GeSn5N8 (R-3m)

This crystal was built from GeSi5N8 (R-3m; itself made from Si3N4 by substitution) by replacing Si by Sn.

How was it computed?
We optimised the atoms and lattice with plane-wave PBE in VASP, keeping the symmetry. We then ran rSCAN (VASP) on the result. For comparison we relaxed it with the machine-learned potential PET-MAD-S 1.6.

Computing times, on virtual CPUs of a shared server
Method | k-points | One run
PBE (VASP) | 6×6×6 | 3.2 min on 2 CPUs
rSCAN (VASP) | 6×6×6 | 4.3 min on 2 CPUs
PET-MAD-S 1.6 | n/a | under 1 s on 1 CPU
One run is the wall time to compute the 14-atom cell from scratch, at fixed geometry with those k-points, plus any analysis of its bands, orbitals and charges, which differs between methods.

What does the calculation predict?
Band gap (eV): PBE gives 0.08, rSCAN gives 0.43
Formation energy (eV/atom): PBE gives 0.228, PET-MAD-S 1.6 gives 0.071
Volume per atom (Å³): PBE gives 13.10, PET-MAD-S 1.6 gives 12.65
Bulk modulus (GPa): PET-MAD-S 1.6 gives 188

The PBE gap is so narrow that the bands may be crossed or inverted. The hybrid HSE06@PBE in the program GPAW has no result, as it needs a gap in the underlying bands, and they have none.

What is known of its stability?
At 0 K, PET-MAD-S 1.6 finds no imaginary vibration at the zone centre. In PBE it is unstable against its elements.

Where are the atoms?
The crystal is trigonal (R-3m). Its primitive cell in POSCAR format:
GeSn5N8
1.0
3.1937 1.8439 5.1896
-3.1937 1.8439 5.1896
0 -3.6878 5.1896
N Sn Ge
8 5 1
Direct
0.2319 0.2319 0.782
0.7681 0.218 0.7681
0.76 0.76 0.76
0.218 0.7681 0.7681
0.24 0.24 0.24
0.782 0.2319 0.2319
0.7681 0.7681 0.218
0.2319 0.782 0.2319
0.5 0 0
0 0.5 0
0 0 0.5
0.6268 0.6268 0.6268
0.3732 0.3732 0.3732
0 0 0

Ge has 6 N at 2.09 Å.